Computed properties of In4Sb4SeSTe10 (P1)

In4Sb4SeSTe10 was derived from In2Sb2SeTe5 (Cm; itself made from Sb2Te3 by substitution) by replacing 50% of the Se by S in an ordered pattern.

Structure relaxed by PBE+D3(BJ) in the program VASP. Relaxed separately: the machine-learned potential PET-OMat-S+D3(BJ).

Computing times, on virtual CPUs of a shared server
Method | k-points | One run
PBE+D3(BJ) (VASP) | 3×3×2 | not given
r2SCAN (GPAW) | 3×3×2 | 51 min on 8 CPUs
PET-OMat-S+D3(BJ) | n/a | under 1 s on 1 CPU
One run is the wall time to compute the 20-atom cell from scratch, at fixed geometry with those k-points, plus any analysis of its bands, orbitals and charges, which differs between methods.

Spin-orbit coupling is left out of the properties listed below, though the crystal holds Te. The formation energy's elemental references include the S8 molecule. A review of the runs doubts the band gap from PBE+D3(BJ) (VASP) and r2SCAN (GPAW), as the k-points may have missed a band edge, or a crossing of bands.

The crystal is triclinic (P1). Its primitive cell in extended XYZ format, in Å:
20
Lattice="-0.7679 4.302 7.3212 0.8884 4.245 -7.2745 -9.6822 -2.2726 0.0478" pbc="T T T"
S -3.256 6.314 0.846
Se -3.47 2.139 0.829
In -7.96 -0.112 1.535
In -7.884 4.156 1.523
In -7.335 2.059 -2.119
In -8.142 2.155 5.249
Sb -1.271 4.33 -5.081
Sb -2.126 4.366 2.147
Sb -1.819 2.112 -1.403
Sb -1.78 6.377 -1.295
Te -5.652 1.972 -4.455
Te -6.508 2.009 2.886
Te -9.498 6.201 0.03
Te -9.546 1.927 0.01
Te -5.999 4.167 -0.69
Te -6.022 -0.076 -0.652
Te -3.275 4.258 -2.858
Te -4.1 4.281 4.441
Te 0.461 6.296 -3.63
Te -9.997 4.088 3.725

Property | Method and value
Band gap (eV) | PBE+D3(BJ) gives 0.04
Formation energy (eV/atom) | PBE+D3(BJ) gives −0.196, PET-OMat-S+D3(BJ) gives −0.214
Volume per atom (Å³) | PBE+D3(BJ) gives 30.07, PET-OMat-S+D3(BJ) gives 29.68
Bulk modulus (GPa) | PET-OMat-S+D3(BJ) gives 34

At 0 K, PET-OMat-S+D3(BJ) finds no imaginary vibration in a supercell of 80 atoms.